Computed properties of NaTaI6 (C2/m)

This crystal was modelled from NaTaBr6 (C2/m) by replacing Br by I.

The geometry is from rev-vdW-DF2 (VASP, 450 eV cutoff) under symmetry constraints. Values from the hybrid HSE06+D3(BJ) (VASP) and the machine-learned potential PET-OMAD-S+D3(BJ) follow a separate relaxation.

Computing times, on virtual CPUs of a shared Intel Xeon server
Method | k-points | One run
rev-vdW-DF2 (VASP) | 5×5×4 | not given
r2SCAN+D3(BJ) (GPAW) | 5×5×4 | 10 min on 8 CPUs
MN15-L (VASP) | 5×5×4 | not given
DD-RSH-CAM (VASP) | 3×3×2 | not given
HSE06+D3(BJ) (VASP) | 3×3×3 | not given
PET-OMAD-S+D3(BJ) | n/a | under 1 s on 1 CPU
One run is the wall time to compute the 8-atom cell from scratch, at fixed geometry with those k-points, plus any analysis of its bands, orbitals and charges, which differs between methods. One run of DD-RSH-CAM (VASP) leaves out the run for its permittivity. Semilocal runs correct the energies, forces and stresses of HSE06+D3(BJ) (VASP) for a coarse k-mesh, and a single run's time leaves them out.

Spin-orbit coupling is left out of the properties listed below, though the crystal holds I. The formation energy's elemental references include the I2 molecule. HSE06+D3(BJ) (VASP): In tests on layered crystals, this functional made a layer's own lattice about 1% too small, and put the layers about 3% too close. The HSE06+D3(BJ) k-mesh is coarse, which can put its gap about 0.05 eV off.

Property | rev-vdW-DF2 | HSE06+D3(BJ) | PET-OMAD-S+D3(BJ)
Band gap (eV) | 0.84 | 1.47 | n/a
Formation energy (eV/atom) | −0.933 | −1.006 | −0.939
Volume per atom (Å³) | 38.45 | 36.08 | 34.29
Bulk modulus (GPa) | 12 | n/a | 17
Shear modulus (GPa) | 6 | n/a | 9
Highest TO phonon at Γ (cm⁻¹) | n/a | n/a | 198

In rev-vdW-DF2 the gap is indirect; the valence edge is mainly I p; the conduction edge is mainly Ta d.

At 0 K, r2SCAN+D3(BJ) in the program GPAW finds no imaginary vibration at the zone centre, though PET-OMAD-S+D3(BJ) finds a vibration that is very soft or unstable.

data_NaTaI6
_symmetry_space_group_name_H-M 'C2/m'
_symmetry_Int_Tables_number 12
_cell_length_a 7.432
_cell_length_b 12.112
_cell_length_c 7.224
_cell_angle_alpha 90
_cell_angle_beta 108.9
_cell_angle_gamma 90
loop_
_atom_site_label
_atom_site_fract_x
_atom_site_fract_y
_atom_site_fract_z
Na1 0 0 0
I1 0.2597 0 0.7182
I2 0.2855 0.1658 0.2646
Ta1 0 0.5 0.5